Magnetic moments of EuIr2Ga2 (P4/nmm)

The starting structure is that of LaIr2Si2 (P4/nmm), with La replaced by Eu, and Si replaced by Ga.

Method
VASP relaxed the atoms and the lattice in PBE+U, with PBE PAW potentials (Ga_d, Eu, Ir), a 520 eV cutoff, Gaussian smearing of 0.1 eV, U = 6 eV on Eu f and 6×6×1 k-points along the computed cell's own vectors. The spins are collinear and spin–orbit coupling is left out, so no moment has an orbital part. An atom's moment is the part within a sphere round it, so the atoms' moments needn't add up to the cell's. In a test, a search of spin orders like the one below ended with antiparallel spins for three in four known antiferromagnets, and with parallel ones for seven in eight ferromagnets.

Computing times, on virtual CPUs of a shared server
Method | k-points | Work | Runs | Total CPU time
PBE+U (VASP) | 6×6×1 | 1 cell of 20 atoms, relaxed | 11 | 41 h
A total includes any relaxation, mostly from another method's geometry, and further runs for band edges, spin states, other properties or references, whose cells and meshes can differ.

The PBE+U formation energy is against the pure elements, each relaxed by the same method, and has no fitted corrections. In a test on known compounds, such values lay typically 0.05 eV per atom from measured enthalpies, and over 0.18 in one case of ten. It doesn't show whether the crystal is stable against other compounds.

Results
Property | Method and value
Net spin moment of the 20-atom cell | PBE+U gives 0.00 μB
Formation energy | PBE+U gives −0.567 eV/atom
Volume | PBE+U gives 19.27 Å³ per atom

In PBE+U the state given has antiparallel spins that cancel, and no gap or one of under 0.1 eV. Its spins started with sizes of 7 μB on Eu. The cell was doubled to hold this order. The crystal was first relaxed from a start with parallel spins, and two other patterns of signs were then tried at that geometry. The lower lay 2 meV per atom of Eu below the first state, so it was relaxed in its turn and is the one given. The first had parallel spins, with a net moment of 28.10 μB for this cell. So small a difference leaves the true order open. The relaxation kept the symmetry of the atoms and their starting spins. Any distortions of under 0.02 Å were then averaged out.

Structure
The crystal is tetragonal (P4/nmm). Its 20-atom cell in POSCAR format:
EuIr2Ga2
1.0
4.3155 0 0
0 4.3155 0
0 0 20.6968
Ga Eu Ir
8 4 8
Direct
0.5 0 0.0629
0 0.5 0.4371
0.5 0.5 0.25
0 0 0.25
0.5 0 0.5629
0 0.5 0.9371
0.5 0.5 0.75
0 0 0.75
0 0.5 0.1202
0.5 0 0.3798
0 0.5 0.6202
0.5 0 0.8798
0.5 0 0.1857
0 0.5 0.3143
0.5 0.5 0
0 0 0
0.5 0 0.6857
0 0.5 0.8143
0.5 0.5 0.5
0 0 0.5

Spin moments in μB, in the same order of atoms:
PBE+U: 0.00 0.00 0.00 0.00 0.00 0.00 0.00 0.00 6.69 −6.69 −6.69 6.69 −0.03 0.03 −0.03 −0.03 0.03 −0.03 0.03 0.03